Relaxed structures: TaWS2Se2

Biaxial strain was applied to TaWS2Se2 in the (0001) plane. Positive strain is tensile. Indices refer to the conventional cell of the ordered crystal (P-6m2). The atoms and the rest of the lattice relaxed, so that the only stress is the imposed one.

TaWS2Se2 (P-6m2), relaxed in optB88-vdW (CP2K):
{"group": "P-6m2", "cell": {"a": 3.34, "c": 12.786}, "sites": [["S", "2h", "1/3", "2/3", 0.1225], ["Se", "2g", 0, 0, 0.3681], ["Ta", "1a", 0, 0, 0], ["W", "1d", "1/3", "2/3", 0.5]]}

TaWS2Se2 (P-6m2), -1.5% biaxial strain in the (0001) plane, relaxed in r2SCAN+D3(BJ) (VASP):
{"group": "P-6m2", "cell": {"a": 3.262, "c": 12.675}, "sites": [["S", "2h", "1/3", "2/3", 0.1239], ["Se", "2g", 0, 0, 0.3675], ["Ta", "1a", 0, 0, 0], ["W", "1d", "1/3", "2/3", 0.5]]}

TaWS2Se2 (P-6m2), -1.5% biaxial strain in the (0001) plane, relaxed in PBE+D3(BJ) (VASP):
{"group": "P-6m2", "cell": {"a": 3.241, "c": 12.388}, "sites": [["S", "2h", "1/3", "2/3", 0.1281], ["Se", "2g", 0, 0, 0.3627], ["Ta", "1a", 0, 0, 0], ["W", "1d", "1/3", "2/3", 0.5]]}

TaWS2Se2 (P-6m2), -1.5% biaxial strain in the (0001) plane, relaxed in optB88-vdW (CP2K):
{"group": "P-6m2", "cell": {"a": 3.29, "c": 12.873}, "sites": [["S", "2h", "1/3", "2/3", 0.1229], ["Se", "2g", 0, 0, 0.3675], ["Ta", "1a", 0, 0, 0], ["W", "1d", "1/3", "2/3", 0.5]]}

TaWS2Se2 (P-6m2), +1.5% biaxial strain in the (0001) plane, relaxed in r2SCAN+D3(BJ) (VASP):
{"group": "P-6m2", "cell": {"a": 3.361, "c": 12.544}, "sites": [["S", "2h", "1/3", "2/3", 0.1227], ["Se", "2g", 0, 0, 0.3691], ["Ta", "1a", 0, 0, 0], ["W", "1d", "1/3", "2/3", 0.5]]}

TaWS2Se2 (P-6m2), +1.5% biaxial strain in the (0001) plane, relaxed in PBE+D3(BJ) (VASP):
{"group": "P-6m2", "cell": {"a": 3.34, "c": 12.287}, "sites": [["S", "2h", "1/3", "2/3", 0.1264], ["Se", "2g", 0, 0, 0.3646], ["Ta", "1a", 0, 0, 0], ["W", "1d", "1/3", "2/3", 0.5]]}

TaWS2Se2 (P-6m2), +1.5% biaxial strain in the (0001) plane, relaxed in optB88-vdW (CP2K):
{"group": "P-6m2", "cell": {"a": 3.39, "c": 12.709}, "sites": [["S", "2h", "1/3", "2/3", 0.122], ["Se", "2g", 0, 0, 0.3688], ["Ta", "1a", 0, 0, 0], ["W", "1d", "1/3", "2/3", 0.5]]}

TaWS2Se2 (P-6m2), +3% biaxial strain in the (0001) plane, relaxed in r2SCAN+D3(BJ) (VASP):
{"group": "P-6m2", "cell": {"a": 3.411, "c": 12.489}, "sites": [["S", "2h", "1/3", "2/3", 0.122], ["Se", "2g", 0, 0, 0.3699], ["Ta", "1a", 0, 0, 0], ["W", "1d", "1/3", "2/3", 0.5]]}

TaWS2Se2 (P-6m2), +3% biaxial strain in the (0001) plane, relaxed in PBE+D3(BJ) (VASP):
{"group": "P-6m2", "cell": {"a": 3.389, "c": 12.238}, "sites": [["S", "2h", "1/3", "2/3", 0.1256], ["Se", "2g", 0, 0, 0.3656], ["Ta", "1a", 0, 0, 0], ["W", "1d", "1/3", "2/3", 0.5]]}

TaWS2Se2 (P-6m2), +3% biaxial strain in the (0001) plane, relaxed in optB88-vdW (CP2K):
{"group": "P-6m2", "cell": {"a": 3.44, "c": 12.637}, "sites": [["S", "2h", "1/3", "2/3", 0.1216], ["Se", "2g", 0, 0, 0.3694], ["Ta", "1a", 0, 0, 0], ["W", "1d", "1/3", "2/3", 0.5]]}

TaWS2Se2 (P-6m2), +3% biaxial strain in the (0001) plane, other dimensions held, relaxed in r2SCAN+D3(BJ) (VASP):
{"group": "P-6m2", "cell": {"a": 3.411, "c": 12.605}, "sites": [["S", "2h", "1/3", "2/3", 0.121], ["Se", "2g", 0, 0, 0.371], ["Ta", "1a", 0, 0, 0], ["W", "1d", "1/3", "2/3", 0.5]]}

TaWS2Se2 (P-6m2), +3% biaxial strain in the (0001) plane, other dimensions held, relaxed in PBE+D3(BJ) (VASP):
{"group": "P-6m2", "cell": {"a": 3.389, "c": 12.338}, "sites": [["S", "2h", "1/3", "2/3", 0.1247], ["Se", "2g", 0, 0, 0.3665], ["Ta", "1a", 0, 0, 0], ["W", "1d", "1/3", "2/3", 0.5]]}

TaWS2Se2 (P-6m2), +3% biaxial strain in the (0001) plane, other dimensions held, relaxed in optB88-vdW (CP2K):
{"group": "P-6m2", "cell": {"a": 3.44, "c": 12.785}, "sites": [["S", "2h", "1/3", "2/3", 0.1203], ["Se", "2g", 0, 0, 0.3708], ["Ta", "1a", 0, 0, 0], ["W", "1d", "1/3", "2/3", 0.5]]}
